Relaxed structures: GeS2

In GeS2, one Ge atom in 12 (site 1 of 6) was replaced by Sn or Pb. All runs used one cell of 36 atoms, in which the atoms and the lattice relaxed.

GeS2 (Pc), relaxed in r2SCAN:
{"group": "Pc", "cell": {"a": 6.857, "b": 22.706, "c": 6.857, "beta": 108.88}, "sites": [["Ge", "2a", 0.2299, 0.2376, 0.753], ["Ge", "2a", 0.3733, 0.375, 0.6275], ["Ge", "2a", 0.498, 0.4877, 0.9833], ["Ge", "2a", 0.7298, 0.2624, 0.7528], ["Ge", "2a", 0.8738, 0.125, 0.6285], ["Ge", "2a", 0.9984, 0.0124, 0.9846], ["S", "2a", 0.0515, 0.2541, 0.9674], ["S", "2a", 0.1532, 0.3019, 0.4941], ["S", "2a", 0.185, 0.148, 0.614], ["S", "2a", 0.213, 0.004, 0.3063], ["S", "2a", 0.2395, 0.4479, 0.4068], ["S", "2a", 0.3585, 0.3982, 0.9384], ["S", "2a", 0.5515, 0.246, 0.9675], ["S", "2a", 0.6535, 0.1979, 0.4945], ["S", "2a", 0.6845, 0.3519, 0.613], ["S", "2a", 0.7125, 0.496, 0.3049], ["S", "2a", 0.7399, 0.052, 0.4082], ["S", "2a", 0.8591, 0.1019, 0.9395]]}

GeS2 (Pc), relaxed in HSE06:
{"group": "Pc", "cell": {"a": 6.876, "b": 22.794, "c": 6.878, "beta": 105.51}, "sites": [["Ge", "2a", 0.0004, 0.0119, 0.9774], ["Ge", "2a", 0.2227, 0.2381, 0.755], ["Ge", "2a", 0.3792, 0.375, 0.6333], ["Ge", "2a", 0.4999, 0.4882, 0.9759], ["Ge", "2a", 0.7226, 0.2619, 0.7549], ["Ge", "2a", 0.8796, 0.125, 0.6343], ["S", "2a", 0.0304, 0.2535, 0.9645], ["S", "2a", 0.1634, 0.303, 0.5051], ["S", "2a", 0.187, 0.1495, 0.6146], ["S", "2a", 0.21, 0.0034, 0.285], ["S", "2a", 0.2506, 0.4467, 0.4167], ["S", "2a", 0.3586, 0.3997, 0.9401], ["S", "2a", 0.5304, 0.2467, 0.9645], ["S", "2a", 0.6635, 0.1968, 0.5057], ["S", "2a", 0.6868, 0.3504, 0.614], ["S", "2a", 0.7095, 0.4967, 0.2836], ["S", "2a", 0.7509, 0.0532, 0.4182], ["S", "2a", 0.8595, 0.1004, 0.9415]]}

Sn substituting for Ge (site 1 of 6) in GeS2 (Pc), 1 in 12, relaxed in PBEsol:
36
Lattice="-6.7617 0.0023 -0.6738 2.6806 -0.0742 -6.3697 0.0323 -22.6497 -0.2527" pbc="T T T"
Sn -4.036 -22.398 -7.173
S -3.14 -20.21 -6.734
S -1.144 -17.066 -6.665
Ge -0.7 -11.68 -6.674
S 2.255 -16.852 -6.33
S 0.145 -13.709 -6.309
S -2.464 -1.424 -6.272
S 0.882 -10.224 -6.095
S -2.646 -11.29 -5.634
Ge -2.951 -16.681 -5.415
S 0.569 -0.163 -5.204
Ge 0.44 -17.298 -5.114
Ge -4.226 -19.81 -4.822
S -3.038 -14.654 -4.496
Ge -0.853 -14.201 -4.371
S 0.352 -19.384 -4.336
S -3.199 -18.142 -3.747
Ge -2.03 -11.085 -3.491
S -2.375 -5.609 -3.458
S -3.915 -21.523 -3.413
S 0.221 -15.902 -3.39
S -4.577 -2.325 -3.414
S -1.154 -9.061 -3.164
S 0.994 -5.75 -3.12
Ge 1.234 -0.339 -3.105
S -0.487 -12.575 -2.881
S -3.988 -11.425 -2.452
S -0.688 -22.605 -2.395
Ge -4.198 -5.998 -2.233
Ge -0.822 -5.397 -1.874
Ge -5.516 -2.893 -1.47
S -4.314 -8.052 -1.377
Ge -2.137 -8.53 -1.228
S -0.934 -3.385 -0.919
S -4.394 -4.581 -0.528
S -1.032 -6.872 -0.217

Sn substituting for Ge (site 1 of 6) in GeS2 (Pc), 1 in 12, relaxed in r2SCAN:
36
Lattice="-6.8233 -0.0022 -0.6243 2.7547 -0.0805 -6.4002 0.0221 -22.799 -0.2791" pbc="T T T"
Sn -4.046 -22.577 -7.186
S -3.165 -20.39 -6.723
S -1.132 -17.185 -6.675
Ge -0.675 -11.745 -6.693
S 2.297 -16.953 -6.361
S 0.15 -13.773 -6.303
S -2.469 -1.458 -6.261
S 0.901 -10.29 -6.112
S -2.616 -11.343 -5.652
Ge -2.94 -16.812 -5.426
Ge 0.48 -17.397 -5.152
S 0.639 -0.191 -5.234
Ge -4.233 -19.95 -4.814
S -3.004 -14.794 -4.493
S 0.419 -19.477 -4.368
Ge -0.831 -14.301 -4.372
S -3.177 -18.287 -3.771
Ge -2.038 -11.174 -3.495
S -3.964 -21.664 -3.407
S 0.264 -16.002 -3.431
S -2.408 -5.618 -3.446
S -4.627 -2.322 -3.353
S -1.164 -9.157 -3.134
S 0.991 -5.809 -3.134
Ge 1.265 -0.331 -3.123
S -0.503 -12.67 -2.888
S -3.992 -11.521 -2.457
S -0.663 -22.734 -2.447
Ge -4.229 -6.028 -2.228
Ge -0.822 -5.447 -1.89
S -4.312 -8.082 -1.381
Ge -5.558 -2.924 -1.421
Ge -2.148 -8.588 -1.214
S -0.902 -3.439 -0.928
S -4.427 -4.62 -0.52
S -1.035 -6.924 -0.238

Sn substituting for Ge (site 1 of 6) in GeS2 (Pc), 1 in 12, relaxed in HSE06:
36
Lattice="-6.8284 0.0057 -0.7693 2.629 -0.0732 -6.4888 0.04 -22.8847 -0.2475" pbc="T T T"
Sn -4.199 -22.664 -7.346
S -3.283 -20.494 -6.904
S -1.137 -17.236 -6.791
Ge -0.816 -11.767 -6.803
S -2.631 -1.46 -6.508
S 2.292 -17.04 -6.405
S 0.047 -13.781 -6.43
S 0.746 -10.285 -6.265
S -2.735 -11.397 -5.707
Ge -2.979 -16.882 -5.588
Ge 0.442 -17.449 -5.235
S 0.505 -0.171 -5.215
Ge -4.323 -20.013 -4.996
S -3.075 -14.87 -4.648
Ge -0.916 -14.345 -4.505
S 0.347 -19.512 -4.413
S -3.248 -18.365 -3.952
S -4.048 -21.703 -3.563
Ge -2.118 -11.224 -3.561
S 0.192 -16.026 -3.546
S -2.361 -5.653 -3.531
S -4.686 -2.283 -3.518
S -1.214 -9.221 -3.215
S 1.042 -5.811 -3.145
Ge 1.178 -0.313 -3.118
S -0.589 -12.737 -2.998
S -4.048 -11.544 -2.466
S -0.714 -22.832 -2.36
Ge -4.215 -6.031 -2.353
Ge -0.806 -5.476 -1.946
Ge -5.593 -2.922 -1.591
S -4.333 -8.075 -1.488
Ge -2.182 -8.616 -1.303
S -0.917 -3.48 -0.968
S -4.445 -4.598 -0.675
S -1.054 -6.968 -0.319

Pb substituting for Ge (site 1 of 6) in GeS2 (Pc), 1 in 12, relaxed in PBEsol:
36
Lattice="-6.779 0.0018 -0.5586 2.7982 -0.1147 -6.3808 0.0503 -22.6199 -0.3899" pbc="T T T"
Pb -3.837 -22.368 -7.24
S -3.002 -20.064 -6.743
S -1.182 -17.08 -6.691
Ge -0.562 -11.696 -6.674
S 2.239 -16.777 -6.412
S 0.243 -13.739 -6.288
S 1.028 -10.256 -6.084
S -2.293 -1.548 -6.136
S -2.514 -11.275 -5.647
Ge -2.954 -16.643 -5.404
S 0.665 -0.282 -5.294
Ge 0.453 -17.308 -5.187
Ge -4.153 -19.78 -4.85
S 0.431 -19.428 -4.513
S -2.987 -14.606 -4.515
Ge -0.79 -14.216 -4.366
S -3.208 -18.094 -3.728
S -3.825 -21.553 -3.525
Ge -1.935 -11.093 -3.485
S -2.38 -5.578 -3.461
S 0.23 -15.968 -3.418
S -4.509 -2.345 -3.297
S 0.988 -5.772 -3.177
Ge 1.294 -0.385 -3.186
S -1.044 -9.082 -3.128
S -0.412 -12.605 -2.866
S -0.606 -22.556 -2.658
S -3.91 -11.426 -2.465
Ge -4.178 -6.011 -2.216
Ge -0.799 -5.389 -1.899
S -4.263 -8.095 -1.436
Ge -5.465 -2.92 -1.365
Ge -2.085 -8.534 -1.226
S -0.872 -3.379 -0.94
S -4.358 -4.644 -0.469
S -1.01 -6.853 -0.229

Pb substituting for Ge (site 1 of 6) in GeS2 (Pc), 1 in 12, relaxed in r2SCAN:
36
Lattice="-6.8379 -0.0051 -0.5222 2.8591 -0.1256 -6.4115 0.0333 -22.833 -0.4348" pbc="T T T"
Pb -3.884 -22.636 -7.275
S -3.052 -20.336 -6.768
S -1.144 -17.211 -6.736
Ge -0.568 -11.793 -6.703
S 2.302 -16.946 -6.47
S 0.235 -13.825 -6.294
S 1.015 -10.349 -6.111
S -2.338 -1.619 -6.126
S -2.516 -11.382 -5.671
Ge -2.928 -16.833 -5.45
Ge 0.503 -17.438 -5.251
S 0.693 -0.269 -5.301
Ge -4.18 -19.981 -4.876
S 0.478 -19.548 -4.553
S -2.961 -14.818 -4.515
Ge -0.781 -14.356 -4.382
S -3.162 -18.313 -3.798
S -3.923 -21.74 -3.522
S 0.296 -16.095 -3.485
Ge -1.971 -11.225 -3.498
S -2.389 -5.637 -3.471
S -4.57 -2.332 -3.254
S 1.01 -5.827 -3.21
Ge 1.294 -0.368 -3.19
S -1.078 -9.22 -3.123
S -0.461 -12.745 -2.873
S -0.626 -22.784 -2.711
S -3.944 -11.544 -2.474
Ge -4.194 -6.056 -2.235
Ge -0.783 -5.471 -1.935
S -4.263 -8.128 -1.43
Ge -5.514 -2.968 -1.34
Ge -2.098 -8.62 -1.23
S -0.847 -3.469 -0.963
S -4.372 -4.686 -0.494
S -0.98 -6.947 -0.276

Pb substituting for Ge (site 1 of 6) in GeS2 (Pc), 1 in 12, relaxed in HSE06:
36
Lattice="-6.8278 0.0074 -0.7668 2.6356 -0.1094 -6.541 0.0557 -22.9281 -0.3718" pbc="T T T"
Pb -4.148 -22.723 -7.534
S -3.241 -20.463 -7.051
S -1.16 -17.264 -6.906
Ge -0.803 -11.811 -6.875
S 2.274 -17.045 -6.518
S 0.06 -13.824 -6.49
S -2.588 -1.586 -6.55
S 0.767 -10.333 -6.354
S -2.716 -11.434 -5.761
Ge -2.997 -16.907 -5.694
Ge 0.426 -17.491 -5.358
S 0.459 -0.229 -5.263
Ge -4.32 -20.047 -5.151
S -3.085 -14.903 -4.741
S 0.345 -19.575 -4.592
Ge -0.923 -14.396 -4.578
S -3.277 -18.4 -4.069
S -4.047 -21.772 -3.76
S 0.167 -16.103 -3.641
Ge -2.104 -11.274 -3.607
S -2.321 -5.681 -3.604
S -4.663 -2.281 -3.546
S -1.172 -9.283 -3.262
S 1.077 -5.834 -3.22
Ge 1.15 -0.341 -3.179
S -0.593 -12.809 -3.05
S -0.724 -22.887 -2.563
S -4.034 -11.571 -2.495
Ge -4.177 -6.059 -2.43
Ge -0.77 -5.503 -2.016
S -4.298 -8.108 -1.575
Ge -5.56 -2.955 -1.627
Ge -2.151 -8.648 -1.364
S -0.884 -3.515 -1.024
S -4.405 -4.642 -0.739
S -1.017 -6.998 -0.391
